Relaxed structures: BaAgNiP2

In BaAgNiP2, every Ba atom was replaced by K, Ca, Sr or Eu. Each began in the structure of BaAgNiP2, and the atoms and the lattice relaxed within its symmetry.

CaAgNiP2 (I-4m2), held on the lattice of BaAgNiP2, relaxed in PBEsol (VASP):
{"group": "I-4m2", "cell": {"a": 4.115, "c": 11.528}, "sites": [["Ag", "2d", 0, 0.5, 0.75], ["Ca", "2a", 0, 0, 0], ["Ni", "2c", 0, 0.5, 0.25], ["P", "4e", 0, 0, 0.3696]]}
